Relaxed structures: CoPd4In3

Biaxial strain was applied to CoPd4In3 in the (001) plane. Positive strain is tensile. Indices refer to the conventional cell of the ordered crystal (Cmmm). The atoms and the rest of the lattice relaxed, so that the only stress is the imposed one.

CoPd4In3 (P2/m), spin-polarized, relaxed in PBEsol:
{"group": "P2/m", "cell": {"a": 5.577, "b": 4.103, "c": 5.581, "beta": 94.13}, "sites": [["Co", "1a", 0, 0, 0], ["In", "1g", 0.5, 0, 0.5], ["In", "2n", 0.2143, 0.5, 0.7865], ["Pd", "1c", 0, 0, 0.5], ["Pd", "1d", 0.5, 0, 0], ["Pd", "2n", 0.2717, 0.5, 0.2722]]}

CoPd4In3 (P2/m), spin-polarized, relaxed in r2SCAN:
{"group": "P2/m", "cell": {"a": 5.556, "b": 4.291, "c": 5.558, "beta": 95.55}, "sites": [["Co", "1a", 0, 0, 0], ["In", "1g", 0.5, 0, 0.5], ["In", "2n", 0.2152, 0.5, 0.7849], ["Pd", "1c", 0, 0, 0.5], ["Pd", "1d", 0.5, 0, 0], ["Pd", "2n", 0.2802, 0.5, 0.2804]]}

CoPd4In3 (P2/m), -0.8% biaxial strain in the (001) plane, spin-polarized, relaxed in PBEsol:
{"group": "P2/m", "cell": {"a": 5.532, "b": 4.15, "c": 5.536, "beta": 94.13}, "sites": [["Co", "1a", 0, 0, 0], ["In", "1g", 0.5, 0, 0.5], ["In", "2n", 0.2136, 0.5, 0.787], ["Pd", "1c", 0, 0, 0.5], ["Pd", "1d", 0.5, 0, 0], ["Pd", "2n", 0.2744, 0.5, 0.2747]]}

CoPd4In3 (P2/m), -0.8% biaxial strain in the (001) plane, spin-polarized, relaxed in r2SCAN:
{"group": "P2/m", "cell": {"a": 5.511, "b": 4.337, "c": 5.514, "beta": 95.6}, "sites": [["Co", "1a", 0, 0, 0], ["In", "1g", 0.5, 0, 0.5], ["In", "2n", 0.2145, 0.5, 0.7857], ["Pd", "1c", 0, 0, 0.5], ["Pd", "1d", 0.5, 0, 0], ["Pd", "2n", 0.2824, 0.5, 0.2826]]}

CoPd4In3 (P2/m), +0.8% biaxial strain in the (001) plane, spin-polarized, relaxed in PBEsol:
{"group": "P2/m", "cell": {"a": 5.622, "b": 4.056, "c": 5.625, "beta": 94.13}, "sites": [["Co", "1a", 0, 0, 0], ["In", "1g", 0.5, 0, 0.5], ["In", "2n", 0.2146, 0.5, 0.7861], ["Pd", "1c", 0, 0, 0.5], ["Pd", "1d", 0.5, 0, 0], ["Pd", "2n", 0.2693, 0.5, 0.2697]]}

CoPd4In3 (P2/m), +0.8% biaxial strain in the (001) plane, spin-polarized, relaxed in r2SCAN:
{"group": "P2/m", "cell": {"a": 5.599, "b": 4.248, "c": 5.602, "beta": 95.6}, "sites": [["Co", "1a", 0, 0, 0], ["In", "1g", 0.5, 0, 0.5], ["In", "2n", 0.2159, 0.5, 0.7842], ["Pd", "1c", 0, 0, 0.5], ["Pd", "1d", 0.5, 0, 0], ["Pd", "2n", 0.278, 0.5, 0.2781]]}

CoPd4In3 (P2/m), +1.6% biaxial strain in the (001) plane, spin-polarized, relaxed in PBEsol:
{"group": "P2/m", "cell": {"a": 5.666, "b": 4.011, "c": 5.67, "beta": 94.13}, "sites": [["Co", "1a", 0, 0, 0], ["In", "1g", 0.5, 0, 0.5], ["In", "2n", 0.2148, 0.5, 0.7858], ["Pd", "1c", 0, 0, 0.5], ["Pd", "1d", 0.5, 0, 0], ["Pd", "2n", 0.2671, 0.5, 0.2675]]}

CoPd4In3 (P2/m), +1.6% biaxial strain in the (001) plane, spin-polarized, relaxed in r2SCAN:
{"group": "P2/m", "cell": {"a": 5.644, "b": 4.202, "c": 5.647, "beta": 95.6}, "sites": [["Co", "1a", 0, 0, 0], ["In", "1g", 0.5, 0, 0.5], ["In", "2n", 0.2165, 0.5, 0.7834], ["Pd", "1c", 0, 0, 0.5], ["Pd", "1d", 0.5, 0, 0], ["Pd", "2n", 0.2756, 0.5, 0.2757]]}

CoPd4In3 (P2/m), +1.6% biaxial strain in the (001) plane, other dimensions held, spin-polarized, relaxed in PBEsol:
{"group": "P2/m", "cell": {"a": 5.666, "b": 4.103, "c": 5.67, "beta": 94.13}, "sites": [["Co", "1a", 0, 0, 0], ["In", "1g", 0.5, 0, 0.5], ["In", "2n", 0.2135, 0.5, 0.7872], ["Pd", "1c", 0, 0, 0.5], ["Pd", "1d", 0.5, 0, 0], ["Pd", "2n", 0.2703, 0.5, 0.2707]]}

CoPd4In3 (P2/m), +1.6% biaxial strain in the (001) plane, other dimensions held, spin-polarized, relaxed in r2SCAN:
{"group": "P2/m", "cell": {"a": 5.644, "b": 4.292, "c": 5.647, "beta": 95.6}, "sites": [["Co", "1a", 0, 0, 0], ["In", "1g", 0.5, 0, 0.5], ["In", "2n", 0.2149, 0.5, 0.7851], ["Pd", "1c", 0, 0, 0.5], ["Pd", "1d", 0.5, 0, 0], ["Pd", "2n", 0.2794, 0.5, 0.2796]]}
